Relaxed structures: MgSn5Te6

In MgSn5Te6, every Te atom was replaced by S or Se. Each began in the structure of MgSn5Te6, and the atoms and the lattice relaxed within its symmetry.

MgSn5S6 (C2/m), unstable to distortion according to a learned potential, relaxed in PBEsol (VASP):
{"group": "C2/m", "cell": {"a": 6.987, "b": 11.958, "c": 6.979, "beta": 109.2}, "sites": [["Mg", "2a", 0, 0, 0], ["S", "4i", 0.2321, 0, 0.7492], ["S", "8j", 0.2317, 0.1554, 0.2313], ["Sn", "2d", 0, 0.5, 0.5], ["Sn", "4g", 0, 0.329, 0], ["Sn", "4h", 0, 0.1624, 0.5]]}

MgSn5S6 (C2/m), unstable to distortion according to a learned potential, relaxed in r2SCAN (VASP):
{"group": "C2/m", "cell": {"a": 7.11, "b": 12.045, "c": 7.079, "beta": 108.72}, "sites": [["Mg", "2a", 0, 0, 0], ["S", "4i", 0.2263, 0, 0.7371], ["S", "8j", 0.2248, 0.1529, 0.2232], ["Sn", "2d", 0, 0.5, 0.5], ["Sn", "4g", 0, 0.3227, 0], ["Sn", "4h", 0, 0.158, 0.5]]}

MgSn5Se6 (C2/m), relaxed in PBEsol (VASP):
{"group": "C2/m", "cell": {"a": 7.227, "b": 12.453, "c": 7.232, "beta": 109.38}, "sites": [["Mg", "2a", 0, 0, 0], ["Se", "4i", 0.2367, 0, 0.755], ["Se", "8j", 0.2368, 0.1579, 0.2371], ["Sn", "2d", 0, 0.5, 0.5], ["Sn", "4g", 0, 0.3309, 0], ["Sn", "4h", 0, 0.1643, 0.5]]}

MgSn5Se6 (C2/m), relaxed in r2SCAN (VASP):
{"group": "C2/m", "cell": {"a": 7.321, "b": 12.585, "c": 7.319, "beta": 109.33}, "sites": [["Mg", "2a", 0, 0, 0], ["Se", "4i", 0.2343, 0, 0.7499], ["Se", "8j", 0.2329, 0.1557, 0.2325], ["Sn", "2d", 0, 0.5, 0.5], ["Sn", "4g", 0, 0.3269, 0], ["Sn", "4h", 0, 0.16, 0.5]]}
